Relaxed structures: MgSc2S4

In MgSc2S4, every Sc atom was replaced by Y or In. Each began in the structure of MgSc2S4, and the atoms and the lattice relaxed within its symmetry.

MgSc2S4 (Fd-3m), relaxed in PBEsol (VASP):
{"group": "Fd-3m", "origin": 2, "cell": {"a": 10.584}, "sites": [["Mg", "8b", 0.125, 0.125, 0.625], ["S", "32e", 0.008, 0.008, 0.242], ["Sc", "16c", 0, 0, 0]]}

MgSc2S4 (Fd-3m), relaxed in PBE (GPAW):
{"group": "Fd-3m", "origin": 2, "cell": {"a": 10.69}, "sites": [["Mg", "8b", 0.125, 0.125, 0.625], ["S", "32e", 0.008, 0.008, 0.242], ["Sc", "16c", 0, 0, 0]]}

MgY2S4 (Fd-3m), relaxed in PBEsol (VASP):
{"group": "Fd-3m", "origin": 2, "cell": {"a": 11.045}, "sites": [["Mg", "8b", 0.125, 0.125, 0.625], ["S", "32e", 0.0047, 0.0047, 0.2453], ["Y", "16c", 0, 0, 0]]}

MgIn2S4 (Fd-3m), relaxed in PBE (GPAW):
{"group": "Fd-3m", "origin": 2, "cell": {"a": 10.875}, "sites": [["In", "16c", 0, 0, 0], ["Mg", "8b", 0.125, 0.125, 0.625], ["S", "32e", 0.0071, 0.0071, 0.2429]]}

MgIn2S4 (Fd-3m), relaxed in r2SCAN (VASP):
{"group": "Fd-3m", "origin": 2, "cell": {"a": 10.796}, "sites": [["In", "16c", 0, 0, 0], ["Mg", "8b", 0.125, 0.125, 0.625], ["S", "32e", 0.0069, 0.0069, 0.2431]]}

MgY2S4 (Fd-3m), held on the lattice of MgSc2S4, relaxed in PBEsol (VASP):
{"group": "Fd-3m", "origin": 2, "cell": {"a": 10.584}, "sites": [["Mg", "8b", 0.125, 0.125, 0.625], ["S", "32e", 0.0026, 0.0026, 0.2474], ["Y", "16c", 0, 0, 0]]}
